Relaxed structures: HfZr4N5

Biaxial strain was applied to HfZr4N5 in the (100) plane. Positive strain is tensile. Indices refer to the conventional cell of the ordered crystal (I4/m). On the cubic axes of the simpler crystal in which Zr and Hf aren't told apart, (100) is of the type {310}. The atoms and the rest of the lattice relaxed, so that the only stress is the imposed one.

HfZr4N5 (I4/m), relaxed in revPBE (SIESTA):
{"group": "I4/m", "cell": {"a": 7.289, "c": 4.612}, "sites": [["Hf", "2b", 0, 0, 0.5], ["N", "2a", 0, 0, 0], ["N", "8h", 0.0987, 0.7051, 0.5], ["Zr", "8h", 0.0984, 0.6998, 0]]}

HfZr4N5 (I4/m), +1.2% biaxial strain in the (100) plane, relaxed in PBE (VASP):
{"group": "C2/m", "cell": {"a": 10.243, "b": 4.641, "c": 7.196, "beta": 134.27}, "sites": [["Hf", "2b", 0, 0.5, 0], ["N", "2a", 0, 0, 0], ["N", "4i", 0.0983, 0.5, 0.3933], ["N", "4i", 0.2061, 0, 0.8048], ["Zr", "4i", 0.0983, 0, 0.3991], ["Zr", "4i", 0.2008, 0.5, 0.7993]]}

HfZr4N5 (I4/m), +1.2% biaxial strain in the (100) plane, relaxed in revPBE (SIESTA):
{"group": "C2/m", "cell": {"a": 10.304, "b": 4.668, "c": 7.237, "beta": 134.29}, "sites": [["Hf", "2b", 0, 0.5, 0], ["N", "2a", 0, 0, 0], ["N", "4i", 0.0983, 0.5, 0.3937], ["N", "4i", 0.2058, 0, 0.8046], ["Zr", "4i", 0.0983, 0, 0.3991], ["Zr", "4i", 0.2006, 0.5, 0.7991]]}

HfZr4N5 (I4/m), +2.4% biaxial strain in the (100) plane, relaxed in PBE (VASP):
{"group": "C2/m", "cell": {"a": 10.253, "b": 4.696, "c": 7.151, "beta": 133.63}, "sites": [["Hf", "2b", 0, 0.5, 0], ["N", "2a", 0, 0, 0], ["N", "4i", 0.0978, 0.5, 0.3932], ["N", "4i", 0.2068, 0, 0.8055], ["Zr", "4i", 0.098, 0, 0.3993], ["Zr", "4i", 0.2016, 0.5, 0.7999]]}

HfZr4N5 (I4/m), +2.4% biaxial strain in the (100) plane, relaxed in revPBE (SIESTA):
{"group": "C2/m", "cell": {"a": 10.318, "b": 4.723, "c": 7.193, "beta": 133.67}, "sites": [["Hf", "2b", 0, 0.5, 0], ["N", "2a", 0, 0, 0], ["N", "4i", 0.0979, 0.5, 0.3936], ["N", "4i", 0.2064, 0, 0.8052], ["Zr", "4i", 0.098, 0, 0.3993], ["Zr", "4i", 0.2015, 0.5, 0.7998]]}

HfZr4N5 (I4/m), +3.6% biaxial strain in the (100) plane, relaxed in PBE (VASP):
{"group": "C2/m", "cell": {"a": 10.278, "b": 4.751, "c": 7.112, "beta": 133.06}, "sites": [["Hf", "2b", 0, 0.5, 0], ["N", "2a", 0, 0, 0], ["N", "4i", 0.0974, 0.5, 0.3931], ["N", "4i", 0.2074, 0, 0.8062], ["Zr", "4i", 0.0977, 0, 0.3993], ["Zr", "4i", 0.2024, 0.5, 0.8004]]}

HfZr4N5 (I4/m), +3.6% biaxial strain in the (100) plane, relaxed in revPBE (SIESTA):
{"group": "C2/m", "cell": {"a": 10.343, "b": 4.778, "c": 7.154, "beta": 133.11}, "sites": [["Hf", "2b", 0, 0.5, 0], ["N", "2a", 0, 0, 0], ["N", "4i", 0.0975, 0.5, 0.3935], ["N", "4i", 0.2071, 0, 0.806], ["Zr", "4i", 0.0976, 0, 0.3993], ["Zr", "4i", 0.2023, 0.5, 0.8003]]}

HfZr4N5 (I4/m), +3.6% biaxial strain in the (100) plane, other dimensions held, relaxed in PBE (VASP):
{"group": "C2/m", "cell": {"a": 10.437, "b": 4.751, "c": 7.248, "beta": 133.99}, "sites": [["Hf", "2b", 0, 0.5, 0], ["N", "2a", 0, 0, 0], ["N", "4i", 0.0978, 0.5, 0.3928], ["N", "4i", 0.2074, 0, 0.8058], ["Zr", "4i", 0.098, 0, 0.3992], ["Zr", "4i", 0.2018, 0.5, 0.8004]]}

HfZr4N5 (I4/m), +3.6% biaxial strain in the (100) plane, other dimensions held, relaxed in revPBE (SIESTA):
{"group": "C2/m", "cell": {"a": 10.495, "b": 4.778, "c": 7.289, "beta": 133.99}, "sites": [["Hf", "2b", 0, 0.5, 0], ["N", "2a", 0, 0, 0], ["N", "4i", 0.0979, 0.5, 0.3932], ["N", "4i", 0.2071, 0, 0.8056], ["Zr", "4i", 0.098, 0, 0.3993], ["Zr", "4i", 0.2016, 0.5, 0.8002]]}
